Relaxed structures: Au2O3

In Au2O3, one O atom in 18 (2-fold site) was replaced by N, F or Cl. All runs used one cell of 30 atoms, in which the atoms and the lattice relaxed.

Au2O3 (Fdd2), relaxed in PBEsol (Quantum ESPRESSO):
{"group": "Fdd2", "cell": {"a": 10.472, "b": 12.825, "c": 3.92}, "sites": [["Au", "16b", 0.1167, 0.2042, 0.4952], ["O", "8a", 0, 0, 0.5634], ["O", "16b", 0.0171, 0.3323, 0.6267]]}

N substituting for O (2-fold site) in Au2O3 (Fdd2), 1 in 18, spin-polarized, relaxed in PBEsol (Quantum ESPRESSO):
30
Lattice="5.2548 -0.0074 5.8787 5.2548 -0.0074 -5.8787 5.2458 6.4107 0" pbc="T T T"
N 5.255 -0.007 -4.17
O 7.878 3.198 -3.159
Au 6.642 0.587 -2.936
Au 9.114 5.809 -2.936
O 5.409 2.154 -2.461
O 10.346 4.241 -2.461
Au 9.289 2.61 -1.925
Au 6.466 3.786 -1.925
O 8.081 1.053 -1.461
O 7.674 5.343 -1.461
Au 1.401 0.579 -0.956
Au 14.355 5.817 -0.956
O 10.698 2.138 -0.492
O 5.058 4.258 -0.492
O 5.255 -0.007 -0.254
Au 4.022 2.614 0.021
Au 11.734 3.782 0.021
O 2.811 1.044 0.482
O 12.944 5.352 0.482
O 7.878 3.198 0.721
Au 6.653 0.581 0.991
Au 9.103 5.814 0.991
O 5.431 2.142 1.458
O 10.324 4.254 1.458
Au 9.271 2.618 1.974
Au 6.484 3.778 1.974
O 8.063 1.047 2.429
O 7.693 5.349 2.429
O 5.255 -0.007 3.677
O 7.878 3.198 4.658

F substituting for O (2-fold site) in Au2O3 (Fdd2), 1 in 18, relaxed in PBEsol (Quantum ESPRESSO):
30
Lattice="5.2336 -0.0135 5.9169 5.2336 -0.0135 -5.9169 5.2171 6.4126 0" pbc="T T T"
F 5.234 -0.014 -4.388
O 7.842 3.193 -3.182
Au 6.648 0.606 -2.953
Au 9.036 5.779 -2.953
O 5.393 2.16 -2.467
O 10.291 4.226 -2.467
Au 9.241 2.593 -1.936
Au 6.444 3.793 -1.936
O 8.021 1.027 -1.463
O 7.663 5.359 -1.463
Au 1.398 0.593 -0.966
Au 14.287 5.793 -0.966
O 10.641 2.129 -0.492
O 5.043 4.256 -0.492
O 5.234 -0.014 -0.249
Au 4.006 2.608 0.027
Au 11.679 3.777 0.027
O 2.791 1.042 0.496
O 12.894 5.344 0.496
O 7.842 3.193 0.747
Au 6.626 0.575 1.006
Au 9.059 5.81 1.006
O 5.403 2.134 1.474
O 10.282 4.252 1.474
Au 9.234 2.613 2.005
Au 6.45 3.773 2.005
O 8.025 1.033 2.452
O 7.66 5.352 2.452
O 5.234 -0.014 3.702
O 7.842 3.193 4.695

Cl substituting for O (2-fold site) in Au2O3 (Fdd2), 1 in 18, relaxed in PBEsol (Quantum ESPRESSO):
30
Lattice="5.2445 -0.0275 6.0327 5.2445 -0.0275 -6.0327 5.2109 6.4137 0" pbc="T T T"
Cl 5.244 -0.028 -4.646
O 7.85 3.179 -3.198
Au 6.697 0.596 -2.975
Au 9.003 5.762 -2.975
O 5.397 2.16 -2.515
O 10.303 4.199 -2.515
Au 9.263 2.581 -1.963
Au 6.437 3.778 -1.963
O 8.051 1.016 -1.461
O 7.649 5.343 -1.461
Au 1.415 0.599 -1.016
Au 14.285 5.76 -1.016
O 10.675 2.116 -0.545
O 5.024 4.243 -0.545
O 5.244 -0.028 -0.233
Au 4.01 2.599 0.024
Au 11.69 3.76 0.024
O 2.801 1.027 0.484
O 12.899 5.331 0.484
O 7.85 3.179 0.797
Au 6.635 0.561 1.029
Au 9.065 5.798 1.029
O 5.401 2.116 1.492
O 10.299 4.242 1.492
Au 9.234 2.62 2.072
Au 6.465 3.738 2.072
O 8.001 1.031 2.521
O 7.699 5.328 2.521
O 5.244 -0.028 3.777
O 7.85 3.179 4.817
